Relaxed structures: LuH2

In LuH2, every H atom was replaced by N or Br. Each began in the structure of LuH2, and the atoms and the lattice relaxed within its symmetry.

LuN2 (Fm-3m), unstable to distortion according to a learned potential, relaxed in AM05 (VASP):
{"group": "Fm-3m", "cell": {"a": 5.307}, "sites": [["Lu", "4a", 0, 0, 0], ["N", "8c", 0.25, 0.25, 0.25]]}

LuBr2 (Fm-3m), relaxed in AM05 (VASP):
{"group": "Fm-3m", "cell": {"a": 6.812}, "sites": [["Br", "8c", 0.25, 0.25, 0.25], ["Lu", "4a", 0, 0, 0]]}
